Crystal record: SnHfSi2O8 (Cmmm)

SnHfSi2O8 was derived from SnGeSi2O8 (Cmmm; itself made from SiO2 by substitution) by replacing Ge by Hf.

Structure relaxed by PBE in a DFT program. Also run on that structure: the hybrid HSEsol. Relaxed separately: the machine-learned potential MACE-MPA-0 and r2SCAN.

Computing times, on virtual CPUs of a shared Intel Xeon (Granite Rapids) server
Method | k-points | One run
PBE | 6×6×5 | 66 s on 1 CPU
r2SCAN | 6×6×5 | 38 s on 1 CPU
HSEsol | 4×4×3 | 3.8 min on 1 CPU
MACE-MPA-0 | n/a | under 1 s on 1 CPU
One run is the wall time to compute the 12-atom cell from scratch, at fixed geometry with those k-points, plus any analysis of its bands, orbitals and charges, which differs between methods.

The crystal is orthorhombic (Cmmm). Its primitive cell in POSCAR format:
SnHfSi2O8
1.0
3.1924 -3.2688 0
3.1924 3.2688 0
0 0 5.9323
O Si Hf Sn
8 2 1 1
Direct
0.3226 0.6774 0
0.222 0.222 0.2485
0.6774 0.3226 0
0.778 0.778 0.2485
0.3222 0.6778 0.5
0.222 0.222 0.7515
0.6778 0.3222 0.5
0.778 0.778 0.7515
0.5 0.5 0.2499
0.5 0.5 0.7501
0 0 0
0 0 0.5

Hf has 6 O at 2.04 to 2.11 Å; Si has 6 O at 1.78 to 1.88 Å; Sn has 6 O at 2.06 to 2.11 Å.

Property | Method and value
Band gap (eV) | PBE gives 2.56, HSEsol gives 4.27, r2SCAN gives 3.63
Formation energy (eV/atom) | PBE gives −2.395, MACE-MPA-0 gives −2.639, r2SCAN gives −2.673
Volume per atom (Å³) | PBE gives 10.32, MACE-MPA-0 gives 10.17, r2SCAN gives 10.00
Bulk modulus (GPa) | PBE gives 229, MACE-MPA-0 gives 233, r2SCAN gives 262
Harmonic-mean electron mass (m_e) | PBE gives 0.362, r2SCAN gives 0.414
Harmonic-mean hole mass (m_e) | PBE gives 1.60, r2SCAN gives 1.56
Shear modulus (GPa) | PBE gives 125, MACE-MPA-0 gives 129, r2SCAN gives 141

In PBE the gap is direct; the valence edge is mainly O p; the conduction edge is mainly O s, Si s and Sn s.

At 0 K, PBE finds no imaginary vibration at the zone centre.